Relaxed structures: YGa3

In YGa3, one Ga atom in 36 (12-fold site) was replaced by Ge or Cd. All runs used one cell of 48 atoms, in which the atoms and the lattice relaxed.

YGa3 (R-3m), relaxed in r2SCAN:
{"group": "R-3m", "cell": {"a": 6.246, "c": 20.365}, "sites": [["Ga", "9e", 0, 0.5, 0], ["Ga", "18h", 0.0505, 0.5252, 0.2245], ["Y", "3a", 0, 0, 0], ["Y", "6c", 0, 0, 0.2148]]}

YGa3 (R-3m), relaxed in PBEsol:
{"group": "R-3m", "cell": {"a": 6.157, "c": 20.367}, "sites": [["Ga", "9e", 0, 0.5, 0], ["Ga", "18h", 0.0442, 0.5221, 0.2241], ["Y", "3a", 0, 0, 0], ["Y", "6c", 0, 0, 0.216]]}

YGa3 (R-3m), relaxed in r2SCAN+D3(BJ):
{"group": "R-3m", "cell": {"a": 6.202, "c": 20.261}, "sites": [["Ga", "9e", 0, 0.5, 0], ["Ga", "18h", 0.0495, 0.5247, 0.2245], ["Y", "3a", 0, 0, 0], ["Y", "6c", 0, 0, 0.2149]]}

YGa3 (R-3m), relaxed in HSE06:
{"group": "R-3m", "cell": {"a": 6.249, "c": 20.497}, "sites": [["Ga", "9e", 0, 0.5, 0], ["Ga", "18h", 0.0479, 0.5239, 0.2243], ["Y", "3a", 0, 0, 0], ["Y", "6c", 0, 0, 0.2154]]}

Ge substituting for Ga (12-fold site) in YGa3 (R-3m), 1 in 36, relaxed in r2SCAN:
{"group": "C2/m", "cell": {"a": 15.401, "b": 12.482, "c": 9.902, "beta": 105.25}, "sites": [["Ga", "2b", 0, 0.5, 0], ["Ga", "4f", 0.25, 0.25, 0.5], ["Ga", "4i", 0.2366, 0.5, 0.7982], ["Ga", "4i", 0.2375, 0, 0.8019], ["Ga", "8j", 0.0126, 0.2494, 0.6995], ["Ga", "8j", 0.0926, 0.143, 0.5147], ["Ga", "8j", 0.093, 0.3553, 0.5123], ["Ga", "8j", 0.1248, 0.3753, 0.249], ["Ga", "8j", 0.1276, 0.1287, 0.2552], ["Ga", "8j", 0.1557, 0.3938, 0.9862], ["Ga", "8j", 0.1598, 0.106, 0.9902], ["Ge", "2a", 0, 0, 0], ["Y", "4g", 0, 0.247, 0], ["Y", "4i", 0.0346, 0, 0.7203], ["Y", "4i", 0.0348, 0.5, 0.7138], ["Y", "4i", 0.2497, 0.5, 0.4987], ["Y", "8j", 0.2142, 0.2491, 0.7853]]}

Ge substituting for Ga (12-fold site) in YGa3 (R-3m), 1 in 36, relaxed in PBEsol:
{"group": "C2/m", "cell": {"a": 15.374, "b": 12.299, "c": 9.828, "beta": 106.1}, "sites": [["Ga", "2b", 0, 0.5, 0], ["Ga", "4f", 0.25, 0.25, 0.5], ["Ga", "4i", 0.2345, 0.5, 0.796], ["Ga", "4i", 0.2353, 0, 0.7989], ["Ga", "8j", 0.0147, 0.2495, 0.702], ["Ga", "8j", 0.093, 0.1404, 0.5163], ["Ga", "8j", 0.0934, 0.3576, 0.5145], ["Ga", "8j", 0.1248, 0.3753, 0.2492], ["Ga", "8j", 0.1272, 0.1276, 0.254], ["Ga", "8j", 0.1555, 0.3913, 0.9843], ["Ga", "8j", 0.1592, 0.1084, 0.9876], ["Ge", "2a", 0, 0, 0], ["Y", "4g", 0, 0.2472, 0], ["Y", "4i", 0.0335, 0, 0.7213], ["Y", "4i", 0.0336, 0.5, 0.7152], ["Y", "4i", 0.2495, 0.5, 0.499], ["Y", "8j", 0.2156, 0.2493, 0.7838]]}

Ge substituting for Ga (12-fold site) in YGa3 (R-3m), 1 in 36, relaxed in HSE06:
{"group": "C2/m", "cell": {"a": 15.495, "b": 12.483, "c": 9.934, "beta": 105.68}, "sites": [["Ga", "2b", 0, 0.5, 0], ["Ga", "4f", 0.25, 0.25, 0.5], ["Ga", "4i", 0.2355, 0.5, 0.7971], ["Ga", "4i", 0.2364, 0, 0.8006], ["Ga", "8j", 0.0135, 0.2494, 0.7008], ["Ga", "8j", 0.0927, 0.1418, 0.5156], ["Ga", "8j", 0.0931, 0.3562, 0.5133], ["Ga", "8j", 0.1248, 0.3754, 0.249], ["Ga", "8j", 0.1275, 0.128, 0.2545], ["Ga", "8j", 0.1556, 0.3926, 0.9852], ["Ga", "8j", 0.1596, 0.1071, 0.9891], ["Ge", "2a", 0, 0, 0], ["Y", "4g", 0, 0.2467, 0], ["Y", "4i", 0.0339, 0, 0.7214], ["Y", "4i", 0.034, 0.5, 0.7144], ["Y", "4i", 0.2496, 0.5, 0.4989], ["Y", "8j", 0.2151, 0.2491, 0.7845]]}

Cd substituting for Ga (12-fold site) in YGa3 (R-3m), 1 in 36, relaxed in r2SCAN:
{"group": "C2/m", "cell": {"a": 15.365, "b": 12.543, "c": 9.929, "beta": 105.19}, "sites": [["Cd", "2a", 0, 0, 0], ["Ga", "2b", 0, 0.5, 0], ["Ga", "4f", 0.25, 0.25, 0.5], ["Ga", "4i", 0.2371, 0.5, 0.8011], ["Ga", "4i", 0.2373, 0, 0.7992], ["Ga", "8j", 0.0126, 0.2507, 0.6994], ["Ga", "8j", 0.093, 0.3573, 0.5131], ["Ga", "8j", 0.0938, 0.1462, 0.5118], ["Ga", "8j", 0.1241, 0.1253, 0.2489], ["Ga", "8j", 0.1258, 0.3747, 0.2512], ["Ga", "8j", 0.1576, 0.1071, 0.9861], ["Ga", "8j", 0.1579, 0.3945, 0.9876], ["Y", "4g", 0, 0.2549, 0], ["Y", "4i", 0.0353, 0.5, 0.7154], ["Y", "4i", 0.036, 0, 0.7062], ["Y", "4i", 0.2494, 0, 0.4992], ["Y", "8j", 0.2141, 0.2506, 0.7848]]}

Cd substituting for Ga (12-fold site) in YGa3 (R-3m), 1 in 36, relaxed in PBEsol:
{"group": "C2/m", "cell": {"a": 15.352, "b": 12.352, "c": 9.851, "beta": 106.34}, "sites": [["Cd", "2a", 0, 0, 0], ["Ga", "2b", 0, 0.5, 0], ["Ga", "4f", 0.25, 0.25, 0.5], ["Ga", "4i", 0.2347, 0, 0.7966], ["Ga", "4i", 0.2348, 0.5, 0.7974], ["Ga", "8j", 0.0153, 0.2509, 0.7023], ["Ga", "8j", 0.0939, 0.3601, 0.516], ["Ga", "8j", 0.0942, 0.144, 0.5147], ["Ga", "8j", 0.1241, 0.1255, 0.2494], ["Ga", "8j", 0.1258, 0.3748, 0.2514], ["Ga", "8j", 0.1565, 0.1096, 0.9829], ["Ga", "8j", 0.1574, 0.3921, 0.9848], ["Y", "4g", 0, 0.2548, 0], ["Y", "4i", 0.0332, 0.5, 0.7164], ["Y", "4i", 0.034, 0, 0.7075], ["Y", "4i", 0.2489, 0, 0.4996], ["Y", "8j", 0.2163, 0.2507, 0.784]]}

Cd substituting for Ga (12-fold site) in YGa3 (R-3m), 1 in 36, relaxed in r2SCAN+D3(BJ):
{"group": "C2/m", "cell": {"a": 15.287, "b": 12.451, "c": 9.868, "beta": 105.34}, "sites": [["Cd", "2a", 0, 0, 0], ["Ga", "2b", 0, 0.5, 0], ["Ga", "4f", 0.25, 0.25, 0.5], ["Ga", "4i", 0.2368, 0.5, 0.8005], ["Ga", "4i", 0.237, 0, 0.7989], ["Ga", "8j", 0.0129, 0.2507, 0.6998], ["Ga", "8j", 0.0932, 0.3577, 0.5135], ["Ga", "8j", 0.0939, 0.1458, 0.5123], ["Ga", "8j", 0.1241, 0.1254, 0.249], ["Ga", "8j", 0.1258, 0.3747, 0.2512], ["Ga", "8j", 0.1575, 0.1076, 0.9857], ["Ga", "8j", 0.1578, 0.394, 0.9871], ["Y", "4g", 0, 0.2548, 0], ["Y", "4i", 0.0349, 0.5, 0.7155], ["Y", "4i", 0.0358, 0, 0.7066], ["Y", "4i", 0.2493, 0, 0.4993], ["Y", "8j", 0.2143, 0.2505, 0.7846]]}

Cd substituting for Ga (12-fold site) in YGa3 (R-3m), 1 in 36, relaxed in HSE06:
{"group": "C2/m", "cell": {"a": 15.471, "b": 12.543, "c": 9.96, "beta": 105.72}, "sites": [["Cd", "2a", 0, 0, 0], ["Ga", "2b", 0, 0.5, 0], ["Ga", "4f", 0.25, 0.25, 0.5], ["Ga", "4i", 0.2361, 0.5, 0.7996], ["Ga", "4i", 0.2362, 0, 0.7981], ["Ga", "8j", 0.0139, 0.2508, 0.7006], ["Ga", "8j", 0.0933, 0.3584, 0.5143], ["Ga", "8j", 0.0939, 0.1453, 0.5131], ["Ga", "8j", 0.1242, 0.1256, 0.2492], ["Ga", "8j", 0.1257, 0.3746, 0.2514], ["Ga", "8j", 0.1571, 0.1081, 0.9847], ["Ga", "8j", 0.1578, 0.3934, 0.9862], ["Y", "4g", 0, 0.255, 0], ["Y", "4i", 0.0342, 0.5, 0.7159], ["Y", "4i", 0.035, 0, 0.7066], ["Y", "4i", 0.2492, 0, 0.4993], ["Y", "8j", 0.2151, 0.2506, 0.7844]]}
